Relaxed structures: Nb2NiGe2

Films of Nb2NiGe2 were cut with (001) or (100) faces. Each has the bulk's composition, and bare surfaces. Indices refer to the conventional cell of the ordered crystal (C2/m). The in-plane lattice was held at the bulk's, and all atoms relaxed.

Nb2NiGe2 (C2/m), relaxed in r2SCAN+rVV10:
{"group": "C2/m", "cell": {"a": 9.703, "b": 3.762, "c": 9.299, "beta": 117.85}, "sites": [["Ge", "4i", 0.0315, 0.5, 0.3855], ["Ge", "4i", 0.1505, 0.5, 0.063], ["Nb", "4i", 0.0158, 0, 0.177], ["Nb", "4i", 0.1928, 0, 0.6066], ["Ni", "4i", 0.206, 0.5, 0.8413]]}

The (001) surface of Nb2NiGe2 (C2/m), 8.2 Å film, relaxed in r2SCAN:
10
Lattice="5.2193 0.0088 0 -1.3681 3.5139 0 0 0 19.4587" pbc="T T F"
Ge 1.947 0.758 6.344
Nb 3.13 3.242 6.671
Nb 0.39 2.175 8.114
Ni 3.008 1.171 8.446
Ge 3.279 3.3 9.263
Ge 1.582 0.616 10.195
Ni 1.854 2.745 11.013
Nb 4.472 1.741 11.344
Nb 1.732 0.674 12.787
Ge 2.915 3.158 13.115

The (001) surface of Nb2NiGe2 (C2/m), 8.2 Å film, relaxed in PBEsol:
10
Lattice="5.1835 0 0 -1.3645 3.5049 0 0 0 19.4587" pbc="T T F"
Ge 1.914 0.745 6.351
Nb 3.095 3.223 6.683
Nb 0.382 2.167 8.131
Ni 2.988 1.163 8.43
Ge 3.242 3.28 9.268
Ge 1.58 0.615 10.19
Ni 1.834 2.732 11.029
Nb 4.44 1.729 11.327
Nb 1.727 0.673 12.776
Ge 2.908 3.15 13.108

The (001) surface of Nb2NiGe2 (C2/m), 8.2 Å film, relaxed in r2SCAN+rVV10:
10
Lattice="5.2034 0.0074 0 -1.3648 3.5055 0 0 0 19.4587" pbc="T T F"
Ge 1.939 0.755 6.346
Nb 3.121 3.233 6.674
Nb 0.391 2.171 8.122
Ni 2.999 1.168 8.446
Ge 3.267 3.29 9.264
Ge 1.579 0.615 10.195
Ni 1.847 2.737 11.013
Nb 4.455 1.734 11.337
Nb 1.725 0.672 12.785
Ge 2.908 3.15 13.112

The (100) surface of Nb2NiGe2 (C2/m), 8.6 Å film, relaxed in r2SCAN+rVV10:
20
Lattice="9.299 0 0 0 3.7618 0 0 0 21.3037" pbc="T T F"
Ge 5.662 1.881 6.666
Nb 7.499 0 6.864
Ge 0.212 1.881 7.391
Ni 2.592 1.881 8.034
Nb 4.543 0 8.104
Ni 9.127 0 8.83
Nb 7.108 1.881 9.012
Ge 2.115 0 9.299
Ge 5.687 0 10.416
Nb 3.826 1.881 10.529
Nb 0.678 1.881 10.774
Ge 8.117 0 10.887
Ge 2.39 0 12.005
Nb 6.695 1.881 12.292
Ni 4.676 0 12.473
Nb 9.261 0 13.2
Ni 1.913 1.881 13.27
Ge 4.292 1.881 13.913
Nb 6.305 0 14.44
Ge 8.142 1.881 14.638
